Crystal record: SrCdGeSe4 (Ama2)

SrCdGeSe4 was derived from SrHgGeSe4 (Ama2) by replacing Hg by Cd.

Method
The geometry is from r2SCAN (VASP, 500 eV cutoff) under symmetry constraints. Single-point runs followed with the hybrid HSE06 (VASP). Values from PBEsol (VASP) and the machine-learned potential PET-OMat-S follow a separate relaxation.

Computing times, on virtual CPUs of a shared Intel Xeon server
Method | k-points | One run
r2SCAN (VASP) | 3×5×5 | not given
r2SCAN (GPAW) | 3×5×5 | 16 min on 8 CPUs
PBEsol (VASP) | 3×5×5 | not given
GLLB-SC (GPAW) | 3×5×5 | 5.3 min on 2 CPUs
HLE17 (VASP) | 3×5×5 | not given
DD-RSH-CAM (VASP) | 2×3×3 | not given
HSE06 (VASP) | 2×3×3 | not given
PET-OMat-S | n/a | under 1 s on 1 CPU
One run is the wall time to compute the 14-atom cell from scratch, at fixed geometry with those k-points, plus any analysis of its bands, orbitals and charges, which differs between methods. One run of DD-RSH-CAM (VASP) leaves out the run for its permittivity.

Structure
data_SrCdGeSe4
_symmetry_space_group_name_H-M 'Ama2'
_symmetry_Int_Tables_number 40
_cell_length_a 10.947
_cell_length_b 10.799
_cell_length_c 6.724
_cell_angle_alpha 90
_cell_angle_beta 90
_cell_angle_gamma 90
loop_
_atom_site_label
_atom_site_fract_x
_atom_site_fract_y
_atom_site_fract_z
Ge1 0.75 0.2199 0.4862
Se1 0.25 0.0909 0.8023
Se2 0.75 0.0647 0.2439
Se3 0.0774 0.2683 0.1998
Sr1 0 0 0.9968
Cd1 0.25 0.1622 0.434

Sr has 8 Se at 3.19 to 3.31 Å; Cd has 4 Se at 2.59 to 2.76 Å; Ge has 4 Se at 2.34 to 2.39 Å.

Properties
Property | r2SCAN | HSE06 | PBEsol | PET-OMat-S
Band gap (eV) | 1.87 | 2.45 | 1.38 | n/a
Formation energy (eV/atom) | −1.059 | n/a | −0.880 | −0.899
Volume per atom (Å³) | 28.39 | n/a | 27.31 | 29.23
Bulk modulus (GPa) | n/a | n/a | n/a | 28
Harmonic-mean electron mass (m_e) | 0.457 | n/a | 0.433 | n/a
Harmonic-mean hole mass (m_e) | 0.71 | n/a | 0.63 | n/a

In r2SCAN the gap is direct; the valence edge is mainly Se p; the conduction edge is mainly Se p and Ge s. HLE17 in the program VASP disagrees on the harmonic-mean electron mass, giving 0.585 m_e.

Stability
At 0 K, PET-OMat-S finds no imaginary vibration in a supercell of 56 atoms.